Relaxed structures: PdNiSi2

Films of PdNiSi2 with (100) faces were cut to different thicknesses. Each has the bulk's composition, and bare surfaces. Indices refer to the conventional cell of the ordered crystal (Pmn21). The in-plane lattice was held at the bulk's, and all atoms relaxed.

The (100) surface of PdNiSi2 (Pmn21), 5.1 Å film, relaxed in PBEsol (VASP):
12
Lattice="5.3695 0 0 0 5.8279 0 0 0 16.3871" pbc="T T F"
Pd 1.444 4.743 6.487
Si 4.929 0.263 6.631
Si 2.31 2.533 6.651
Ni 4.058 4.043 6.848
Ni 1.289 1.156 8.194
Pd 4.036 1.811 8.194
Si 0.423 3.406 8.194
Si 2.954 5.43 8.194
Ni 4.058 4.043 9.539
Si 2.31 2.533 9.736
Si 4.929 0.263 9.756
Pd 1.444 4.743 9.9

The (100) surface of PdNiSi2 (Pmn21), 6.8 Å film, relaxed in PBEsol (VASP):
16
Lattice="5.3695 0 0 0 5.8279 0 0 0 18.0806" pbc="T T F"
Pd 1.455 4.753 6.545
Si 4.946 0.293 6.617
Si 2.287 2.497 6.593
Ni 4.053 4.043 6.784
Si 0.391 3.364 8.129
Ni 1.314 1.151 8.215
Pd 4.009 1.819 8.205
Si 3.046 5.391 8.218
Si 2.324 2.477 9.862
Ni 4.056 4.065 9.865
Pd 1.36 4.733 9.875
Si 4.979 0.45 9.952
Ni 1.316 1.129 11.296
Pd 3.914 1.839 11.535
Si 0.424 3.207 11.464
Si 3.083 5.411 11.488

The (100) surface of PdNiSi2 (Pmn21), 8.5 Å film, relaxed in PBEsol (VASP):
20
Lattice="5.3695 0 0 0 5.8279 0 0 0 19.7742" pbc="T T F"
Pd 1.449 4.756 6.54
Si 4.935 0.302 6.632
Si 2.319 2.517 6.575
Ni 4.06 4.034 6.77
Si 0.39 3.359 8.122
Ni 1.309 1.147 8.166
Si 3.052 5.377 8.208
Pd 3.987 1.828 8.262
Si 5.011 0.417 9.887
Si 2.22 2.429 9.887
Ni 4.045 4.061 9.887
Pd 1.383 4.735 9.887
Pd 3.987 1.828 11.512
Ni 1.309 1.147 11.608
Si 3.052 5.377 11.567
Si 0.39 3.359 11.652
Ni 4.06 4.034 13.005
Si 4.935 0.302 13.143
Si 2.319 2.517 13.199
Pd 1.449 4.756 13.234

The (100) surface of PdNiSi2 (Pmn21), 10.2 Å film, relaxed in PBEsol (VASP):
24
Lattice="5.3695 0 0 0 5.8279 0 0 0 21.4677" pbc="T T F"
Pd 1.445 4.756 6.542
Si 4.936 0.304 6.62
Si 2.321 2.52 6.584
Ni 4.069 4.032 6.802
Si 0.408 3.368 8.148
Ni 1.313 1.146 8.185
Si 3.044 5.384 8.208
Pd 3.999 1.822 8.261
Si 5.019 0.416 9.893
Si 2.227 2.426 9.879
Ni 4.063 4.048 9.87
Pd 1.411 4.744 9.932
Pd 3.958 1.83 11.535
Ni 1.306 1.134 11.598
Si 0.351 3.33 11.574
Si 3.143 5.34 11.589
Pd 1.371 4.736 13.207
Si 4.962 0.454 13.319
Si 2.326 2.47 13.26
Ni 4.056 4.06 13.283
Ni 1.3 1.118 14.665
Si 0.434 3.217 14.848
Pd 3.925 1.842 14.926
Si 3.048 5.434 14.884
